Relaxed structures from a DFT study of Na on Ga's site in GaAs (F-43m)

They can include metastable forms and reference structures, such as a clean host or a free molecule. Learned potentials proposed many of the starting structures, and made any amorphous part.

A periodic cell (As27Ga26Na, charge -2), relaxed in r2SCAN:
54
Lattice="-8.502 0 8.502 0 8.502 8.502 -8.502 8.502 0" pbc="T T T"
As -4.253 4.269 4.25
As -7.091 7.094 4.227
As -9.926 9.926 4.237
Ga -2.828 2.845 5.672
Ga -5.678 5.694 5.671
Ga -8.507 8.507 5.651
As -7.08 4.245 7.079
As -9.92 7.085 7.083
As -4.232 7.091 7.089
As -12.765 9.927 7.077
As -7.086 9.919 7.086
As -9.917 12.779 7.088
Ga -8.501 5.656 8.501
Ga -11.351 8.507 8.496
Ga -5.654 8.505 8.506
Ga -14.177 11.334 8.545
Ga -8.503 11.354 8.501
Na -8.486 16.927 8.521
Ga -11.343 14.17 8.555
As -9.922 4.246 9.923
As -12.773 7.094 9.913
As -7.083 7.084 9.922
As -9.916 9.919 9.918
As -4.239 9.926 9.927
As -12.76 12.741 9.911
As -7.089 12.781 9.915
As -15.544 9.991 9.959
As -10.013 15.518 10.004
Ga -11.331 5.694 11.328
Ga -14.185 8.57 11.319
Ga -16.959 11.334 11.327
Ga -11.344 11.338 11.348
Ga -5.678 11.347 11.326
Ga -14.167 14.155 11.341
Ga -8.56 14.173 11.336
Ga -11.347 16.96 11.344
Ga -8.498 8.506 11.352
As -15.597 12.742 12.748
As -9.914 7.091 12.774
As -12.748 9.903 12.758
As -7.077 9.927 12.767
As -9.906 12.739 12.764
As -12.752 15.587 12.755
Ga -11.315 8.567 14.192
Ga -14.159 11.338 14.161
Ga -8.55 11.325 14.184
Ga -16.95 14.173 14.168
Ga -11.339 14.154 14.166
Ga -14.162 16.961 14.16
As -15.5 15.521 15.498
As -9.945 9.97 15.562
As -12.74 12.739 15.599
Ga -14.166 14.172 16.946
Ga -11.322 11.326 16.958

A periodic cell (As27Ga26Na), relaxed in r2SCAN with forces of up to 0.16 eV/Å left:
54
Lattice="-8.502 0 8.502 0 8.502 8.502 -8.502 8.502 0" pbc="T T T"
Ga -2.843 0.478 2.828
Ga -5.732 3.02 2.802
Ga -8.576 5.652 3.034
As -4.247 4.355 4.242
As -7.091 7.143 4.266
As -9.855 10.099 4.338
Ga -5.493 0.112 5.493
Ga -2.809 3.023 5.726
Ga -11.26 5.576 5.69
Ga -5.697 5.702 5.688
Ga -8.512 8.531 5.686
As -12.689 9.966 7.046
As -7.081 4.214 7.079
As -9.905 7.077 7.077
As -4.273 7.143 7.082
As -7.105 9.99 7.093
As -9.88 12.957 7.157
Ga -14.106 5.755 8.408
Ga -8.496 5.637 8.493
Ga -11.318 8.515 8.481
Ga -5.699 8.532 8.495
Ga -14.315 11.16 8.493
Ga -8.522 11.416 8.513
Ga -3.047 5.65 8.574
Na -8.75 16.009 8.653
As -15.792 9.721 9.776
As -4.35 10.098 9.841
As -9.92 4.253 9.917
As -12.755 7.144 9.909
As -7.08 7.079 9.9
As -9.906 9.944 9.904
As -12.861 12.566 9.868
As -7.161 12.95 9.876
As -10.597 15.316 10.6
Ga -16.915 11.311 11.229
Ga -5.695 5.576 11.252
Ga -11.311 5.74 11.306
Ga -8.483 8.517 11.314
Ga -14.237 8.609 11.267
Ga -11.357 11.301 11.355
As -12.518 15.414 12.51
As -9.914 7.146 12.75
As -7.043 9.963 12.685
As -15.591 12.721 12.714
As -12.768 9.883 12.757
As -9.871 12.574 12.853
Ga -8.407 5.755 14.09
Ga -14.15 11.349 14.142
Ga -11.28 8.613 14.223
Ga -8.495 11.173 14.298
As -15.302 15.615 15.296
As -12.725 12.726 15.586
As -9.789 9.744 15.766
Ga -11.24 11.319 16.908

A periodic cell (As27Ga26Na, charge -1, net moment 1 μB), relaxed in r2SCAN with forces of up to 0.20 eV/Å left:
54
Lattice="-8.502 0 8.502 0 8.502 8.502 -8.502 8.502 0" pbc="T T T"
Ga -5.68 2.884 2.823
Ga -2.88 0.123 2.867
Ga -8.484 5.621 2.926
As -4.244 4.298 4.234
As -7.075 7.124 4.24
As -9.898 9.982 4.247
Ga -5.649 0.026 5.639
Ga -2.833 2.884 5.667
Ga -11.322 5.664 5.661
Ga -5.681 5.689 5.666
Ga -8.509 8.525 5.656
As -7.084 4.245 7.076
As -9.915 7.102 7.077
As -4.252 7.123 7.061
As -12.758 9.951 7.071
As -7.081 9.954 7.07
As -9.901 12.812 7.072
Ga -2.936 5.625 8.472
Ga -8.5 5.668 8.49
Ga -11.346 8.526 8.486
Ga -5.668 8.524 8.495
Ga -14.248 11.277 8.53
Ga -8.508 11.37 8.494
Na -8.687 16.463 8.696
As -9.923 4.267 9.913
As -12.769 7.122 9.905
As -7.084 7.102 9.906
As -15.679 9.871 9.85
As -9.918 9.941 9.909
As -4.261 9.982 9.888
As -12.814 12.689 9.893
As -7.084 12.809 9.89
As -10.314 15.252 10.307
Ga -8.44 2.838 11.27
Ga -11.323 5.725 11.311
Ga -5.668 5.668 11.313
Ga -8.495 8.525 11.335
Ga -14.207 8.607 11.281
Ga -11.35 11.344 11.345
As -12.752 9.909 12.747
As -7.08 9.949 12.75
As -15.587 12.746 12.714
As -12.747 15.596 12.741
As -9.917 7.122 12.758
As -9.897 12.687 12.811
Ga -8.441 5.7 14.118
Ga -14.146 11.363 14.139
Ga -11.288 8.607 14.2
Ga -8.54 11.272 14.243
As -15.468 15.541 15.454
As -12.721 12.743 15.583
As -9.851 9.861 15.675
Ga -11.277 11.332 16.931
Ga -14.133 14.201 16.931

A periodic cell (As27Ga26Na, charge -1, net moment 1 μB), relaxed in r2SCAN with forces of up to 0.15 eV/Å left:
54
Lattice="-8.502 0 8.502 0 8.502 8.502 -8.502 8.502 0" pbc="T T T"
Ga -5.679 2.902 2.821
Ga -2.88 0.104 2.872
Ga -8.522 5.649 2.917
As -4.25 4.307 4.245
As -7.09 7.129 4.243
As -9.912 9.98 4.255
Ga -5.628 0.083 5.622
Ga -2.827 2.903 5.673
Ga -11.326 5.682 5.672
Ga -5.681 5.714 5.67
Ga -8.51 8.537 5.662
As -7.085 4.269 7.08
As -9.916 7.117 7.084
As -4.253 7.13 7.081
As -12.746 9.973 7.083
As -7.087 9.963 7.08
As -9.906 12.827 7.087
Ga -5.745 2.797 8.536
Ga -14.097 5.668 8.461
Ga -8.504 5.682 8.496
Ga -2.926 5.652 8.514
Ga -11.339 8.537 8.492
Ga -5.671 8.537 8.502
Ga -8.505 11.384 8.498
Na -8.539 16.406 8.545
As -15.692 9.854 9.816
As -9.921 4.271 9.916
As -12.758 7.128 9.909
As -7.089 7.115 9.911
As -9.918 9.96 9.915
As -4.262 9.98 9.904
As -12.819 12.709 9.908
As -7.092 12.825 9.902
As -10.223 15.369 10.217
Ga -8.456 2.811 11.26
Ga -11.327 5.72 11.32
Ga -5.677 5.684 11.32
Ga -8.496 8.537 11.334
Ga -14.216 8.61 11.284
Ga -11.352 11.364 11.348
As -7.088 9.974 12.742
As -15.589 12.722 12.692
As -12.75 15.603 12.747
As -9.914 7.129 12.753
As -12.752 9.92 12.75
As -9.911 12.709 12.816
Ga -8.465 5.67 14.088
Ga -14.152 11.366 14.148
Ga -11.289 8.61 14.212
Ga -8.544 11.297 14.245
As -15.349 15.439 15.343
As -12.696 12.721 15.587
As -9.816 9.847 15.692
Ga -11.263 11.31 16.951

A periodic cell (As27Ga26Na, charge -1, net moment 1 μB), relaxed in r2SCAN with forces of up to 0.21 eV/Å left:
54
Lattice="-8.502 0 8.502 0 8.502 8.502 -8.502 8.502 0" pbc="T T T"
Ga -5.674 2.878 2.844
Ga -2.878 0.053 2.891
Ga -8.543 5.659 2.916
As -4.251 4.291 4.271
As -7.088 7.106 4.259
As -9.918 9.949 4.268
Ga -5.624 0.082 5.641
Ga -2.825 2.879 5.691
Ga -11.333 5.651 5.692
Ga -5.685 5.699 5.699
Ga -8.512 8.511 5.678
As -7.087 4.241 7.098
As -9.919 7.087 7.102
As -4.243 7.107 7.101
As -7.086 9.933 7.1
As -12.747 9.96 7.113
As -9.914 12.805 7.116
Na -8.522 16.395 8.395
Ga -14.087 5.632 8.507
Ga -8.504 5.653 8.517
Ga -11.338 8.512 8.512
Ga -5.665 8.51 8.523
Ga -8.502 11.361 8.516
Ga -2.906 5.656 8.564
Ga -14.251 11.283 8.568
As -15.692 9.813 9.82
As -9.917 4.235 9.934
As -12.756 7.107 9.939
As -7.09 7.089 9.934
As -9.919 9.938 9.938
As -4.257 9.948 9.933
As -12.808 12.696 9.926
As -7.097 12.801 9.932
As -10.145 15.434 10.166
Ga -11.321 5.688 11.337
Ga -14.228 8.587 11.296
Ga -16.963 11.262 11.268
Ga -14.186 14.149 11.343
Ga -8.495 8.515 11.356
Ga -11.362 11.336 11.37
As -15.605 12.682 12.708
As -9.921 7.109 12.773
As -12.763 9.886 12.761
As -7.095 9.961 12.767
As -9.917 12.706 12.808
As -12.761 15.575 12.771
Ga -8.481 5.636 14.101
Ga -11.301 8.592 14.224
Ga -14.155 11.332 14.163
Ga -8.561 11.302 14.247
As -15.275 15.346 15.302
As -12.705 12.689 15.613
As -9.846 9.86 15.671
Ga -11.272 11.284 16.976

A periodic cell (As27Ga26Na, charge -2), relaxed in r2SCAN with forces of up to 0.14 eV/Å left:
54
Lattice="-8.502 0 8.502 0 8.502 8.502 -8.502 8.502 0" pbc="T T T"
Ga -0.076 2.859 2.83
Ga -5.631 8.452 2.855
As -4.279 4.259 4.21
As -7.12 7.056 4.208
As -9.987 9.897 4.206
Ga -2.844 2.855 5.641
Ga -8.531 8.502 5.615
Ga -5.671 5.697 5.65
As -7.109 4.25 7.02
As -9.952 7.068 7.036
As -12.78 9.899 7.002
As -7.112 9.915 7.045
As -4.225 7.1 7.066
As -9.931 12.804 7.055
Ga -5.649 2.863 8.415
Ga -8.525 5.652 8.464
Ga -11.371 8.502 8.458
Ga -5.678 8.497 8.464
Ga -8.533 11.355 8.457
Ga -11.281 14.241 8.537
Na -16.514 8.867 8.954
As -12.719 12.782 9.831
As -9.972 4.25 9.877
As -12.78 7.053 9.867
As -7.106 7.071 9.884
As -9.944 9.916 9.879
As -4.262 9.924 9.881
As -7.116 12.783 9.872
As -9.894 15.667 9.874
As -15.028 10.482 10.464
Ga -5.696 5.609 11.289
Ga -11.339 5.696 11.318
Ga -2.868 8.426 11.272
Ga -8.525 8.498 11.313
Ga -11.384 11.328 11.309
Ga -5.712 11.337 11.28
Ga -8.612 14.186 11.269
As -7.109 9.923 12.732
As -9.933 12.728 12.717
As -12.791 15.554 12.695
As -9.923 7.098 12.764
As -12.705 9.866 12.786
As -15.659 12.777 12.761
Ga -5.71 8.424 14.118
Ga -14.186 11.327 14.104
Ga -11.374 14.136 14.115
Ga -11.253 8.579 14.237
Ga -8.596 11.297 14.166
Ga -16.95 14.233 14.201
As -12.774 12.726 15.553
As -15.611 15.656 15.587
As -9.825 9.88 15.669
Ga -11.331 11.297 16.895
Ga -14.22 14.182 16.877

A periodic cell (As64Ga63Na), relaxed in r2SCAN:
128
Lattice="-11.336 0 11.336 0 11.336 11.336 -11.336 11.336 0" pbc="T T T"
Ga -5.652 5.654 0.001
Ga -8.505 5.677 2.828
Ga -2.869 0.052 2.863
Ga -11.326 8.452 2.902
As -4.247 4.252 4.242
As -7.085 7.089 4.244
As -9.904 9.932 4.238
As -12.73 12.769 4.242
Ga -5.675 0.027 5.672
Ga -8.508 2.837 5.669
Ga -2.825 2.838 5.656
Ga -11.33 5.634 5.695
Ga -5.668 5.67 5.659
Ga -14.164 8.507 5.675
Ga -8.509 8.504 5.66
Ga -11.333 11.334 5.654
As -7.086 4.253 7.081
As -9.916 7.077 7.084
As -4.251 7.085 7.078
As -12.746 9.923 7.086
As -7.086 9.91 7.079
As -15.585 12.76 7.082
As -9.917 12.753 7.078
As -12.754 15.588 7.083
Ga -8.483 0.034 8.477
Ga -5.676 2.836 8.501
Ga -14.168 5.668 8.501
Ga -8.513 5.656 8.508
Ga -2.833 5.674 8.497
Ga -17.002 8.51 8.507
Ga -11.333 8.496 8.499
Ga -5.666 8.504 8.5
Ga -14.172 11.339 8.498
Ga -8.498 11.337 8.492
Ga -11.333 14.173 8.495
As -9.92 4.227 9.918
As -12.749 7.081 9.92
As -7.086 7.075 9.911
As -15.588 9.926 9.921
As -9.917 9.919 9.913
As -4.244 9.929 9.897
As -18.427 12.766 9.928
As -12.753 12.756 9.915
As -7.082 12.752 9.913
As -15.588 15.584 9.909
As -9.92 15.593 9.915
As -12.746 18.429 9.908
Ga -5.694 5.636 11.325
Ga -11.333 5.65 11.332
Ga -14.17 8.5 11.332
Ga -8.502 8.496 11.327
Ga -2.903 8.455 11.316
Ga -17.019 11.338 11.338
Ga -11.337 11.336 11.332
Ga -5.658 11.332 11.328
Ga -14.176 14.172 11.333
Ga -8.5 14.172 11.327
Ga -11.342 17.013 11.335
Ga -19.865 14.157 11.384
Na -11.413 22.302 11.445
As -12.747 4.228 12.745
As -9.921 7.082 12.745
As -7.09 9.922 12.742
As -21.268 12.745 12.737
As -9.92 12.756 12.748
As -4.248 12.768 12.728
As -7.089 15.588 12.749
As -9.917 18.429 12.742
As -15.583 7.083 12.752
As -18.438 9.932 12.759
As -12.754 9.919 12.751
As -15.591 12.753 12.751
As -18.43 15.578 12.754
As -12.756 15.587 12.751
As -15.641 18.366 12.756
As -13.038 20.973 13.033
Ga -19.852 11.422 14.146
Ga -22.6 14.169 14.137
Ga -14.156 5.659 14.152
Ga -8.501 5.673 14.165
Ga -17.011 8.512 14.155
Ga -11.336 8.499 14.166
Ga -5.677 8.508 14.159
Ga -14.175 11.338 14.17
Ga -8.503 11.338 14.167
Ga -17.015 14.167 14.17
Ga -11.339 14.171 14.171
Ga -5.663 14.175 14.156
Ga -14.177 16.997 14.174
As -12.756 7.082 15.581
As -15.59 9.915 15.583
As -9.924 9.924 15.583
As -18.405 12.745 15.603
As -12.754 12.752 15.587
As -7.087 12.759 15.581
As -21.25 15.594 15.588
As -15.591 15.574 15.589
As -9.916 15.586 15.582
As -18.424 18.422 15.586
As -12.76 18.363 15.641
As -15.612 21.246 15.609
Ga -11.339 5.656 16.985
Ga -14.164 8.512 17.003
Ga -8.51 8.51 16.998
Ga -17.001 11.338 17.004
Ga -11.34 11.337 17.015
Ga -19.832 14.174 16.993
Ga -14.173 14.167 17.013
Ga -17.003 17.007 17
As -12.763 9.928 18.429
As -15.599 12.744 18.409
As -9.932 12.768 18.422
As -18.418 15.581 18.417
As -12.755 15.574 18.432
As -21.253 18.383 18.383
As -15.588 18.42 18.423
As -18.409 21.252 18.405
Ga -11.306 8.493 19.791
Ga -16.994 14.173 19.832
Ga -19.832 17.008 19.83
Ga -14.143 11.418 19.852
Ga -11.391 14.149 19.87
As -21.1 21.121 21.091
As -12.727 12.727 21.279
As -15.586 15.589 21.252
As -18.386 18.385 21.251
Ga -14.134 14.16 22.601
Ga -19.802 19.831 22.639

A periodic cell (As64Ga63Na, charge -2), relaxed in r2SCAN:
128
Lattice="-11.336 0 11.336 0 11.336 11.336 -11.336 11.336 0" pbc="T T T"
Ga -5.666 5.667 0
As -4.25 4.255 4.249
As -7.089 7.094 4.247
As -9.926 9.927 4.226
As -12.752 12.753 4.228
Ga -11.34 11.338 5.648
Ga -5.669 0 5.668
Ga -11.336 5.667 5.671
Ga -5.669 5.677 5.667
Ga 0 5.668 5.667
Ga -8.517 8.521 5.653
Ga -5.667 11.337 5.67
Ga -14.159 14.162 5.654
As -7.087 4.255 7.085
As -9.914 7.09 7.084
As -4.249 7.093 7.087
As -12.757 9.919 7.077
As -7.088 9.916 7.087
As -15.588 12.763 7.084
As -9.92 12.755 7.077
As -12.761 15.589 7.086
Ga -8.515 5.662 8.514
Ga -11.342 8.501 8.498
Ga -5.656 8.52 8.516
Ga -14.176 11.335 8.497
Ga -8.5 11.343 8.499
Ga -17.018 14.162 8.513
Ga -11.333 14.176 8.498
Ga -14.158 17.022 8.514
As -9.922 4.234 9.922
As -12.755 7.08 9.918
As -7.086 7.089 9.913
As -15.595 9.919 9.916
As -9.918 9.918 9.917
As -4.229 9.926 9.925
As -18.443 12.753 9.921
As -12.756 12.757 9.916
As -7.078 12.755 9.92
As -15.587 15.589 9.911
As -9.919 15.596 9.918
As -12.75 18.447 9.923
Ga -11.336 5.652 11.337
Ga -5.67 5.668 11.336
Ga -14.175 8.501 11.331
Ga -8.499 8.5 11.341
Ga -17.024 11.338 11.333
Ga -11.337 11.339 11.336
Ga -5.65 11.337 11.34
Ga -14.175 14.176 11.339
Ga -8.499 14.177 11.332
Ga -11.337 17.027 11.336
Na -11.326 22.629 11.346
Ga -19.837 14.176 11.389
Ga -14.181 19.832 11.392
As -18.445 9.927 12.747
As -18.4 15.607 12.745
As -15.611 18.396 12.748
As -9.924 18.448 12.748
As -12.751 4.233 12.75
As -15.588 7.09 12.759
As -9.917 7.08 12.756
As -12.755 9.918 12.755
As -7.078 9.918 12.757
As -21.186 12.828 12.821
As -15.595 12.755 12.752
As -9.917 12.757 12.756
As -4.229 12.753 12.751
As -12.754 15.596 12.754
As -7.087 15.589 12.76
As -12.843 21.172 12.841
Ga -14.158 5.662 14.157
Ga -17.018 8.521 14.155
Ga -11.332 8.501 14.175
Ga -14.173 11.343 14.173
Ga -8.498 11.334 14.176
Ga -19.837 11.395 14.171
Ga -22.62 14.175 14.171
Ga -17.013 14.174 14.175
Ga -11.34 14.176 14.174
Ga -5.656 14.161 14.158
Ga -19.835 16.993 14.175
Ga -14.177 17.01 14.178
Ga -8.516 17.022 14.156
Ga -16.998 19.831 14.177
Ga -11.394 19.832 14.179
Ga -14.181 22.62 14.18
As -12.759 7.089 15.587
As -15.585 9.916 15.585
As -9.916 9.918 15.595
As -18.399 12.746 15.609
As -12.752 12.755 15.595
As -7.085 12.763 15.588
As -21.264 15.607 15.608
As -15.587 15.583 15.588
As -9.912 15.589 15.585
As -18.423 18.418 15.587
As -12.748 18.395 15.612
As -15.611 21.26 15.611
Ga -14.157 8.52 17.017
Ga -11.333 11.338 17.024
Ga -19.834 14.174 16.995
Ga -14.174 14.174 17.015
Ga -8.514 14.162 17.017
Ga -17.004 17 17.005
Ga -19.832 19.831 17.012
Ga -14.177 19.83 16.997
As -12.748 9.926 18.445
As -15.606 12.746 18.403
As -9.921 12.753 18.443
As -18.421 15.583 18.422
As -12.745 15.605 18.403
As -21.26 18.397 18.399
As -15.586 18.417 18.423
As -18.398 21.26 18.398
Ga -14.168 11.394 19.841
Ga -16.994 14.174 19.835
Ga -11.389 14.173 19.84
Ga -19.831 17.01 19.832
Ga -14.174 16.993 19.836
Ga -22.617 19.833 19.829
Ga -17.011 19.831 19.832
Ga -19.828 22.621 19.828
As -12.812 12.817 21.195
As -21.167 21.172 21.165
As -15.606 15.605 21.264
As -18.397 18.397 21.26
Ga -14.168 14.171 22.619
Ga -19.83 19.833 22.615

A periodic cell (As64Ga63Na), relaxed in r2SCAN:
128
Lattice="-11.336 0 11.336 0 11.336 11.336 -11.336 11.336 0" pbc="T T T"
Na -11.454 11.316 0.142
As -4.252 4.248 4.247
As -7.086 7.082 4.245
As -9.916 9.919 4.243
As -12.752 12.755 4.244
Ga -2.834 2.83 5.664
Ga -11.324 5.65 5.677
Ga -5.669 5.665 5.664
Ga -8.502 8.499 5.66
Ga -11.34 11.332 5.657
Ga -5.664 11.32 5.664
Ga -8.5 14.159 5.659
Ga -11.334 17.004 5.67
As -7.087 4.247 7.082
As -9.916 7.082 7.082
As -4.25 7.082 7.081
As -12.752 9.916 7.084
As -7.086 9.912 7.082
As -9.921 12.746 7.08
As -15.591 12.752 7.084
As -12.755 15.584 7.082
Ga -8.504 5.66 8.499
Ga -11.336 8.494 8.498
Ga -5.665 8.499 8.498
Ga -14.174 11.333 8.499
Ga -8.501 11.332 8.497
Ga -17.012 14.159 8.503
Ga -11.335 14.168 8.496
Ga -5.663 14.158 8.496
Ga -14.164 17.005 8.5
As -9.918 4.244 9.913
As -12.751 7.077 9.917
As -7.086 7.081 9.913
As -15.589 9.914 9.915
As -9.92 9.914 9.916
As -4.248 9.92 9.911
As -18.433 12.736 9.906
As -12.753 12.75 9.914
As -7.084 12.746 9.917
As -15.588 15.582 9.912
As -9.919 15.584 9.915
As -12.739 18.425 9.902
Ga -11.338 5.652 11.334
Ga -5.68 5.652 11.32
Ga -14.172 8.495 11.331
Ga -8.503 8.494 11.332
Ga -2.859 8.46 11.316
Ga -17.015 11.331 11.331
Ga -11.337 11.332 11.333
Ga -5.661 11.331 11.336
Ga -19.827 14.165 11.331
Ga -14.172 14.166 11.33
Ga -8.5 14.168 11.331
Ga -11.336 17.009 11.332
Ga -5.671 17.002 11.329
As -15.589 7.08 12.75
As -9.921 7.077 12.748
As -18.434 9.906 12.735
As -12.753 9.912 12.749
As -7.088 9.916 12.748
As -15.585 12.743 12.744
As -9.918 12.749 12.749
As -4.248 12.755 12.747
As -12.749 15.58 12.745
As -9.906 18.425 12.734
As -12.757 4.24 12.752
As -18.41 15.588 12.752
As -7.086 15.583 12.751
As -15.614 18.385 12.753
As -21.145 12.867 12.862
As -12.957 21.053 12.951
Ga -14.167 5.664 14.163
Ga -8.504 5.657 14.161
Ga -17.011 8.503 14.156
Ga -11.335 8.495 14.168
Ga -5.671 8.496 14.162
Ga -19.818 11.343 14.165
Ga -14.17 11.331 14.167
Ga -8.503 11.332 14.17
Ga -22.643 14.187 14.18
Ga -17.001 14.157 14.16
Ga -11.335 14.166 14.168
Ga -5.669 14.164 14.165
Ga -14.164 16.992 14.161
Ga -8.505 17.004 14.16
Ga -11.322 19.796 14.19
Ga -14.214 22.661 14.209
As -12.754 7.08 15.586
As -15.585 9.909 15.582
As -9.919 9.913 15.585
As -18.4 12.746 15.599
As -12.748 12.743 15.582
As -7.088 12.751 15.587
As -21.253 15.607 15.611
As -15.584 15.575 15.58
As -9.916 15.582 15.584
As -18.42 18.409 15.579
As -12.756 18.384 15.611
As -15.628 21.245 15.625
Ga -14.16 8.503 17.007
Ga -11.335 11.33 17.012
Ga -5.687 11.333 17.019
Ga -14.163 14.157 16.998
Ga -8.508 14.158 17.009
Ga -16.999 16.992 16.995
Ga -19.835 19.826 16.997
Ga -14.165 19.831 17.002
As -12.74 9.907 18.431
As -15.599 12.746 18.399
As -9.912 12.736 18.431
As -18.417 15.574 18.413
As -12.754 15.586 18.408
As -21.249 18.4 18.404
As -15.582 18.409 18.416
As -18.416 21.241 18.412
Ga -14.164 11.346 19.82
Ga -11.34 14.16 19.827
Ga -19.831 16.995 19.827
Ga -14.165 16.992 19.836
Ga -22.597 19.84 19.836
Ga -17.001 19.826 19.83
Ga -19.849 22.597 19.844
As -12.85 12.85 21.158
As -15.612 15.604 21.249
As -18.405 18.398 21.245
As -21.242 21.234 21.239
Ga -14.18 14.182 22.636
Ga -19.839 19.838 22.591

A periodic cell (As64Ga63Na, charge -1, net moment 1 μB), relaxed in r2SCAN:
128
Lattice="-11.336 0 11.336 0 11.336 11.336 -11.336 11.336 0" pbc="T T T"
Ga -5.664 2.836 2.832
Ga -8.503 5.674 2.829
Ga -2.893 0.047 2.894
Ga -11.306 8.439 2.897
As -4.248 4.257 4.248
As -7.083 7.09 4.246
As -9.902 9.934 4.242
As -12.736 12.776 4.243
Ga -5.681 0.001 5.681
Ga -2.832 2.836 5.665
Ga -5.668 5.672 5.668
Ga -14.168 8.494 5.674
Ga -8.506 8.504 5.665
Ga -11.341 11.332 5.657
Ga -5.663 11.328 5.667
As -7.083 4.249 7.084
As -9.915 7.076 7.086
As -4.246 7.09 7.082
As -12.75 9.916 7.084
As -7.085 9.915 7.085
As -15.588 12.755 7.083
As -9.919 12.753 7.079
As -12.753 15.59 7.081
Ga -8.51 5.652 8.511
Ga -2.829 5.674 8.503
Ga -11.336 8.491 8.502
Ga -5.665 8.503 8.506
Ga -14.175 11.332 8.499
Ga -8.5 11.338 8.5
Ga -17.014 14.159 8.508
Ga -11.335 14.173 8.498
As -9.919 4.226 9.92
As -12.749 7.075 9.921
As -7.085 7.075 9.916
As -15.589 9.916 9.919
As -9.916 9.914 9.917
As -4.242 9.933 9.902
As -18.436 12.747 9.917
As -12.752 12.749 9.916
As -7.079 12.752 9.92
As -15.588 15.582 9.91
As -9.916 15.591 9.915
As -12.732 18.431 9.898
Ga -11.334 5.643 11.336
Ga -16.987 5.655 11.333
Ga -2.896 8.438 11.304
Ga -14.171 8.495 11.332
Ga -8.501 8.491 11.337
Ga -17.022 11.329 11.332
Ga -11.335 11.33 11.336
Ga -5.657 11.331 11.341
Ga -14.175 14.167 11.334
Ga -8.499 14.173 11.335
Ga -17.029 16.968 11.332
Ga -11.336 17.014 11.336
Ga -19.859 14.141 11.376
Na -11.503 22.364 11.517
As -18.441 9.917 12.746
As -15.589 12.744 12.747
As -4.243 12.775 12.736
As -12.748 15.583 12.749
As -9.899 18.432 12.732
As -12.751 4.231 12.753
As -15.587 7.082 12.755
As -9.919 7.074 12.751
As -12.752 9.912 12.753
As -7.083 9.916 12.751
As -9.915 12.749 12.753
As -21.247 12.754 12.764
As -18.424 15.572 12.753
As -7.081 15.589 12.754
As -15.627 18.37 12.755
As -13.079 20.941 13.078
Ga -22.604 14.168 14.145
Ga -14.157 5.663 14.157
Ga -17.011 8.514 14.154
Ga -11.331 8.495 14.172
Ga -5.672 8.495 14.169
Ga -14.17 11.334 14.171
Ga -8.498 11.332 14.176
Ga -19.834 11.401 14.151
Ga -17.007 14.159 14.17
Ga -11.334 14.167 14.175
Ga -19.834 16.993 14.168
Ga -14.171 16.987 14.172
As -12.754 7.082 15.587
As -15.585 9.911 15.585
As -9.918 9.915 15.589
As -18.401 12.744 15.605
As -12.746 12.743 15.59
As -7.082 12.755 15.589
As -21.252 15.592 15.594
As -15.586 15.572 15.588
As -9.91 15.582 15.588
As -18.418 18.412 15.585
As -12.754 18.369 15.63
As -15.62 21.245 15.621
Ga -11.332 5.656 16.988
Ga -14.155 8.514 17.01
Ga -11.33 11.328 17.023
Ga -19.831 14.169 16.995
Ga -14.168 14.159 17.009
Ga -8.507 14.159 17.015
Ga -17 16.994 17.002
Ga -11.331 16.966 17.032
Ga -19.833 19.829 17.002
As -12.745 9.915 18.44
As -15.601 12.744 18.405
As -9.915 12.746 18.437
As -18.418 15.578 18.42
As -12.752 15.57 18.428
As -21.251 18.385 18.387
As -15.584 18.411 18.421
As -18.404 21.243 18.405
Ga -14.147 11.399 19.837
Ga -16.993 14.168 19.832
Ga -19.828 17.005 19.829
Ga -14.167 16.992 19.837
Ga -22.6 19.837 19.813
Ga -17.001 19.829 19.835
Ga -19.828 22.635 19.829
Ga -11.375 14.138 19.864
As -21.182 21.195 21.182
As -12.759 12.747 21.254
As -15.592 15.59 21.253
As -18.385 18.385 21.252
Ga -14.142 14.166 22.605
Ga -19.813 19.837 22.6

A periodic cell (As27Ga26Na, charge -2), relaxed in r2SCAN with forces of up to 0.14 eV/Å left:
54
Lattice="-8.502 0 8.502 0 8.502 8.502 -8.502 8.502 0" pbc="T T T"
Ga -2.847 2.849 0.083
Ga -5.661 2.841 2.851
As -7.08 7.085 4.232
As -4.227 4.246 4.284
As -9.896 9.909 4.269
Ga -8.425 2.845 5.667
Ga -11.303 5.597 5.711
Ga -5.667 5.682 5.679
Ga -14.134 8.409 5.723
Ga -2.861 8.435 5.65
Ga -8.478 8.484 5.682
Ga -11.297 11.327 5.713
As -7.03 4.236 7.124
As -4.224 7.037 7.131
As -9.894 7.061 7.118
As -12.739 9.909 7.116
As -7.059 9.899 7.122
As -9.885 12.764 7.126
Ga -8.477 5.638 8.536
Ga -11.326 8.484 8.535
Ga -5.631 8.487 8.539
Ga -8.472 11.338 8.542
Ga -14.168 11.286 8.604
Ga -11.287 14.164 8.617
As -15.666 9.879 9.844
As -12.778 7.087 9.935
As -7.073 12.79 9.942
As -9.899 15.641 9.904
As -9.89 4.236 9.982
As -7.048 7.054 9.964
As -9.889 9.899 9.957
As -4.221 9.886 9.996
As -12.725 12.713 9.953
Ga -11.332 5.683 11.348
Ga -14.245 8.567 11.271
Ga -16.909 11.285 11.342
Ga -8.557 14.224 11.295
Ga -8.471 8.486 11.384
Ga -11.315 11.313 11.401
Ga -14.128 14.125 11.386
Ga -11.291 16.912 11.376
As -12.789 9.853 12.725
As -9.844 12.766 12.743
As -9.879 7.038 12.791
As -7.014 9.884 12.794
As -15.563 12.713 12.788
As -12.708 15.542 12.805
Ga -14.116 11.312 14.198
Ga -16.894 14.166 14.229
As -10.469 10.463 15.046
As -15.608 15.643 15.619
As -12.777 12.768 15.671
Na -8.952 8.864 16.558
Ga -14.22 14.226 16.963
